Relaxed structures: Mn3SSe2

Biaxial strain was applied to Mn3SSe2 in the (010) plane. Positive strain is tensile. Indices refer to the conventional cell of the ordered crystal (C2/m). On the cubic axes of the simpler crystal in which S and Se aren't told apart, (010) is of the type {110}. The atoms and the rest of the lattice relaxed, so that the only stress is the imposed one.

Mn3SSe2 (C2/m), +1.5% biaxial strain in the (010) plane, spin-polarized, relaxed in PBEsol (VASP):
{"group": "C2/m", "cell": {"a": 6.45, "b": 10.974, "c": 3.721, "beta": 124.93}, "sites": [["Mn", "2a", 0, 0, 0], ["Mn", "4g", 0, 0.3468, 0], ["S", "2d", 0, 0.5, 0.5], ["Se", "4h", 0, 0.169, 0.5]]}

Mn3SSe2 (C2/m), +3% biaxial strain in the (010) plane, spin-polarized, relaxed in PBEsol (VASP):
{"group": "C2/m", "cell": {"a": 6.545, "b": 10.86, "c": 3.776, "beta": 124.93}, "sites": [["Mn", "2a", 0, 0, 0], ["Mn", "4g", 0, 0.3462, 0], ["S", "2d", 0, 0.5, 0.5], ["Se", "4h", 0, 0.1687, 0.5]]}

Mn3SSe2 (C2/m), +4.5% biaxial strain in the (010) plane, spin-polarized, relaxed in PBEsol (VASP):
{"group": "C2/m", "cell": {"a": 6.641, "b": 10.756, "c": 3.831, "beta": 124.93}, "sites": [["Mn", "2a", 0, 0, 0], ["Mn", "4g", 0, 0.3457, 0], ["S", "2d", 0, 0.5, 0.5], ["Se", "4h", 0, 0.1686, 0.5]]}

Mn3SSe2 (C2/m), +4.5% biaxial strain in the (010) plane, other dimensions held, spin-polarized, relaxed in PBEsol (VASP):
{"group": "C2/m", "cell": {"a": 6.641, "b": 11.096, "c": 3.831, "beta": 124.93}, "sites": [["Mn", "2a", 0, 0, 0], ["Mn", "4g", 0, 0.3459, 0], ["S", "2d", 0, 0.5, 0.5], ["Se", "4h", 0, 0.168, 0.5]]}
